Relaxed structures: ZnGeN2

Biaxial strain was applied to ZnGeN2 in the (001) plane. Positive strain is tensile. Indices refer to the conventional cell of the ordered crystal (P21/c). The atoms and the rest of the lattice relaxed, so that the only stress is the imposed one.

ZnGeN2 (P21/c), -1.5% biaxial strain in the (001) plane, relaxed in PBEsol (GPAW):
{"group": "P2_1/c", "cell": {"a": 5.4, "b": 6.286, "c": 5.545, "beta": 91.0}, "sites": [["Ge", "4e", 0.1694, 0.638, 0.5852], ["N", "4e", 0.1828, 0.1233, 0.9198], ["N", "4e", 0.2987, 0.6437, 0.898], ["Zn", "4e", 0.323, 0.1322, 0.5944]]}

ZnGeN2 (P21/c), -0.75% biaxial strain in the (001) plane, relaxed in PBEsol (GPAW):
{"group": "P2_1/c", "cell": {"a": 5.441, "b": 6.334, "c": 5.515, "beta": 91.03}, "sites": [["Ge", "4e", 0.169, 0.6376, 0.5851], ["N", "4e", 0.1814, 0.1233, 0.9207], ["N", "4e", 0.2993, 0.6443, 0.8993], ["Zn", "4e", 0.3235, 0.1325, 0.5937]]}

ZnGeN2 (P21/c), +0.75% biaxial strain in the (001) plane, relaxed in PBEsol (GPAW):
{"group": "P2_1/c", "cell": {"a": 5.524, "b": 6.43, "c": 5.455, "beta": 91.12}, "sites": [["Ge", "4e", 0.1681, 0.6367, 0.5849], ["N", "4e", 0.1787, 0.1232, 0.9225], ["N", "4e", 0.3003, 0.6452, 0.9018], ["Zn", "4e", 0.3244, 0.1331, 0.5926]]}

ZnGeN2 (P21/c), +1.5% biaxial strain in the (001) plane, relaxed in PBEsol (GPAW):
{"group": "P2_1/c", "cell": {"a": 5.565, "b": 6.478, "c": 5.427, "beta": 91.16}, "sites": [["Ge", "4e", 0.1676, 0.6364, 0.5848], ["N", "4e", 0.1774, 0.1232, 0.9234], ["N", "4e", 0.3008, 0.6456, 0.903], ["Zn", "4e", 0.3247, 0.1334, 0.5921]]}

ZnGeN2 (P21/c), +1.5% biaxial strain in the (001) plane, other dimensions held, relaxed in PBEsol (GPAW):
{"group": "P2_1/c", "cell": {"a": 5.565, "b": 6.478, "c": 5.485, "beta": 91.09}, "sites": [["Ge", "4e", 0.1678, 0.6366, 0.5844], ["N", "4e", 0.1778, 0.1231, 0.9229], ["N", "4e", 0.3002, 0.6458, 0.9012], ["Zn", "4e", 0.3241, 0.1332, 0.5926]]}
